Trigonal Hg2Mg3S2Te3 from first principles

This crystal was built from Hg2Zn3S2Te3 (R3m; itself made from ZnTe by substitution) by replacing Zn by Mg.

Method
Structure relaxed by r2SCAN in our DFT code. Also run on that structure: the hybrid HSE06 (our DFT code). Relaxed separately: PBEsol (our DFT code) and the machine-learned potential PET-OMat-S.

Computing times, on virtual CPUs of a shared AMD EPYC server
Method | k-points | One run
r2SCAN (our DFT code) | 9×9×9 | 3.5 min on 2 CPUs
r2SCAN (VASP) | 9×9×9 | not given
PBEsol (our DFT code) | 9×9×9 | 4.5 min on 1 CPU
r2SCAN (our DFT code, second run) | 9×9×9 | 3.6 min on 2 CPUs
HSE06 (our DFT code) | 5×5×5 | 59 s on 8 CPUs
PET-OMat-S | n/a | under 1 s on 1 CPU
One run is the wall time to compute the 10-atom cell from scratch, at fixed geometry with those k-points, plus any analysis of its bands, orbitals and charges, which differs between methods.

Spin-orbit coupling is left out of the properties listed below, though the crystal holds Hg and Te. The formation energy's elemental references include the S8 molecule.

Structure
The crystal is trigonal (R3m). Its primitive cell in extended XYZ format, in Å:
10
Lattice="-3.8092 -2.1992 0 3.8092 -2.1992 0 1.2697 2.1992 17.9573" pbc="T T T"
S 0 0 7.953
S -1.27 -2.199 1.109
Mg 1.27 -2.199 12.54
Mg 0 0 5.51
Mg 1.27 -2.199 1.668
Te 1.27 -2.199 15.34
Te 2.539 0 11.522
Te 1.27 -2.199 4.461
Hg 0 0 16.51
Hg -1.27 -2.199 8.684

Properties
Method | Band gap (eV) | Formation energy (eV/atom) | Volume per atom (Å³) | Bulk modulus (GPa)
r2SCAN | 0.07 | −0.783 | 30.09 | n/a
HSE06 | 0.44 | n/a | n/a | n/a
PBEsol | 0.00 | −0.631 | 29.52 | n/a
PET-OMat-S | n/a | −0.641 | 30.93 | 38

The r2SCAN gap is so narrow that the bands may be crossed or inverted.

Stability
At 0 K, PET-OMat-S finds no imaginary vibration in a supercell of 40 atoms.